La2Ru4AlIn3B2 (I4mm)

La2Ru4AlIn3B2 was derived from LaRu2Al2B (P4/mmm) by replacing 75% of the Al by In in an ordered pattern.

We optimised the atoms and lattice with plane-wave r2SCAN in VASP, keeping the symmetry. For comparison we relaxed it with PBEsol (VASP) and the machine-learned potential PET-MAD-S 1.6.

Computing times, on virtual CPUs of a shared Intel Xeon server
Method | k-points | One run
r2SCAN (VASP) | 6×6×6 | 2.4 min on 8 CPUs
PBEsol (VASP) | 6×6×6 | 2.3 min on 4 CPUs
OFR2 (VASP) | 6×6×6 | 10 min on 16 CPUs
PET-MAD-S 1.6 | n/a | under 1 s on 1 CPU
One run is the wall time to compute the 12-atom cell from scratch, at fixed geometry with those k-points, plus any analysis of its bands, orbitals and charges, which differs between methods.

The density of states is a broadened average over interpolated bands, and can be 20% or more from the value at the Fermi level itself.

Property | Method and value
Formation energy (eV/atom) | r2SCAN gives −0.517, PBEsol gives −0.431, PET-MAD-S 1.6 gives −0.509
Volume per atom (Å³) | r2SCAN gives 18.28, PBEsol gives 17.81, PET-MAD-S 1.6 gives 18.04
Bulk modulus (GPa) | PET-MAD-S 1.6 gives 115
Density of states within 0.4 eV of E_F (states/eV per atom) | r2SCAN gives 0.39, PBEsol gives 0.42

It has no band gap in r2SCAN, and the states at the Fermi level are mainly Ru d.

At 0 K, PET-MAD-S 1.6 finds a vibration that is very soft or unstable.

The crystal is tetragonal, I4mm (No. 107), with a = 6.061 Å, c = 11.941 Å. Its sites are B 4b (0, 1/2, 0.2476); In 2a (0, 0, 0.1196), 2a (0, 0, 0.6140), 2a (0, 0, 0.8871); Al 2a (0, 0, 0.3704); Ru 8c (0.248, 0.248, 0.2570); La 4b (0, 1/2, 0.4927).